Relaxed structures: LiAlCo4Se8

One point defect at a time was put into LiAlCo4Se8: Li-on-Co antisite; Se vacancy (next to 1 Al and 3 Co). The perfect cell has 28 atoms. Its lattice was held, and the atoms relaxed.

A neutral Li-on-Co antisite in LiAlCo4Se8 (F-43m), 28-atom cell, relaxed in PBEsol:
28
Lattice="5.0295 0 5.0295 5.0295 0 -5.0295 0 10.059 0" pbc="T T T"
Al 5.012 0.064 -5.012
Se 3.936 3.614 -3.936
Li 3.898 6.132 -3.898
Co 6.228 3.816 -3.755
Se 3.644 8.764 -3.644
Li 2.446 2.461 -2.446
Se 6.382 3.662 -1.353
Se 3.632 6.434 -1.375
Se 1.401 8.672 -1.401
Co 6.251 1.251 -1.221
Co 8.785 3.816 -1.199
Co 1.209 6.276 -1.209
Co 3.808 8.836 -1.24
Se 3.941 1.09 -1.077
Se 6.11 8.995 -1.081
Se 1.046 3.97 -1.046
Al 4.93 5.118 0.1
Se 6.106 1.09 1.088
Se 1.363 6.103 1.088
Se 3.957 8.978 1.073
Co 3.804 1.224 1.226
Co 6.27 8.836 1.221
Se 1.43 1.416 1.414
Se 3.599 3.59 1.431
Se 6.404 6.434 1.397
Li 2.529 7.634 2.5
Se 3.615 1.416 3.6
Se 3.942 6.103 3.667

A neutral Se vacancy (next to 1 Al and 3 Co) in LiAlCo4Se8 (F-43m), 28-atom cell, relaxed in PBEsol:
27
Lattice="5.0295 0 5.0295 5.0295 0 -5.0295 0 10.059 0" pbc="T T T"
Co 3.816 6.241 -3.805
Se 3.65 8.683 -3.639
Li 2.53 2.539 -2.499
Se 6.409 3.573 -1.455
Se 3.621 6.426 -1.409
Se 1.391 8.683 -1.38
Co 6.259 1.233 -1.179
Co 1.224 6.241 -1.213
Co 3.782 8.821 -1.247
Se 3.928 1.075 -1.102
Se 6.104 8.985 -1.116
Al 5.022 5.007 -0.007
Al 0.158 0.201 0.158
Se 6.129 1.082 1.099
Se 8.969 3.903 1.059
Se 1.08 6.107 1.08
Se 3.913 8.985 1.074
Co 3.851 1.233 1.229
Co 1.216 3.796 1.216
Co 6.256 8.872 1.226
Se 3.575 3.573 1.38
Se 6.433 6.442 1.404
Li 2.534 7.543 2.534
Se 3.594 1.383 3.594
Co 3.773 3.772 3.773
Se 6.089 3.903 3.939
Se 3.941 6.094 3.941
